Relaxed structures: Al3P2As

In Al3P2As, every Al atom was replaced by Ga or In. Each began in the structure of Al3P2As, and the atoms and the lattice relaxed within its symmetry.

Al3P2As (Pmn21), relaxed in LDA (GPAW):
{"group": "Pmn2_1", "cell": {"a": 3.893, "b": 11.686, "c": 5.492}, "sites": [["Al", "2a", 0, 0.2566, 0.9947], ["Al", "2a", 0, 0.582, 0.9953], ["Al", "2a", 0, 0.9112, 0.0103], ["As", "2a", 0, 0.0863, 0.2498], ["P", "2a", 0, 0.419, 0.2493], ["P", "2a", 0, 0.7444, 0.2505]]}

Ga3P2As (Pmn21), relaxed in LDA (GPAW):
{"group": "Pmn2_1", "cell": {"a": 3.892, "b": 11.682, "c": 5.487}, "sites": [["As", "2a", 0, 0.086, 0.25], ["Ga", "2a", 0, 0.2563, 0.9949], ["Ga", "2a", 0, 0.5821, 0.9955], ["Ga", "2a", 0, 0.9113, 0.0099], ["P", "2a", 0, 0.4188, 0.2493], ["P", "2a", 0, 0.7447, 0.2504]]}

In3P2As (Pmn21), relaxed in LDA (GPAW):
{"group": "Pmn2_1", "cell": {"a": 4.164, "b": 12.501, "c": 5.871}, "sites": [["As", "2a", 0, 0.086, 0.2494], ["In", "2a", 0, 0.2561, 0.9952], ["In", "2a", 0, 0.5821, 0.9953], ["In", "2a", 0, 0.9113, 0.01], ["P", "2a", 0, 0.4189, 0.2495], ["P", "2a", 0, 0.7446, 0.2507]]}

Ga3P2As (Pmn21), held on the lattice of Al3P2As, relaxed in r2SCAN (VASP):
{"group": "Pmn2_1", "cell": {"a": 3.918, "b": 11.762, "c": 5.531}, "sites": [["As", "2a", 0, 0.0862, 0.2503], ["Ga", "2a", 0, 0.2567, 0.9945], ["Ga", "2a", 0, 0.5821, 0.9955], ["Ga", "2a", 0, 0.9109, 0.0105], ["P", "2a", 0, 0.4189, 0.2489], ["P", "2a", 0, 0.7445, 0.2503]]}

Ga3P2As (Pmn21), held on the lattice of Al3P2As, relaxed in PBEsol (VASP):
{"group": "Pmn2_1", "cell": {"a": 3.92, "b": 11.767, "c": 5.529}, "sites": [["As", "2a", 0, 0.0863, 0.2501], ["Ga", "2a", 0, 0.2571, 0.9943], ["Ga", "2a", 0, 0.582, 0.9952], ["Ga", "2a", 0, 0.9106, 0.011], ["P", "2a", 0, 0.4191, 0.2491], ["P", "2a", 0, 0.7441, 0.2504]]}

Ga3P2As (Pmn21), held on the lattice of Al3P2As, relaxed in LDA (GPAW):
{"group": "Pmn2_1", "cell": {"a": 3.893, "b": 11.686, "c": 5.492}, "sites": [["As", "2a", 0, 0.0861, 0.25], ["Ga", "2a", 0, 0.2563, 0.9949], ["Ga", "2a", 0, 0.5821, 0.9955], ["Ga", "2a", 0, 0.9113, 0.0099], ["P", "2a", 0, 0.4189, 0.2492], ["P", "2a", 0, 0.7447, 0.2504]]}
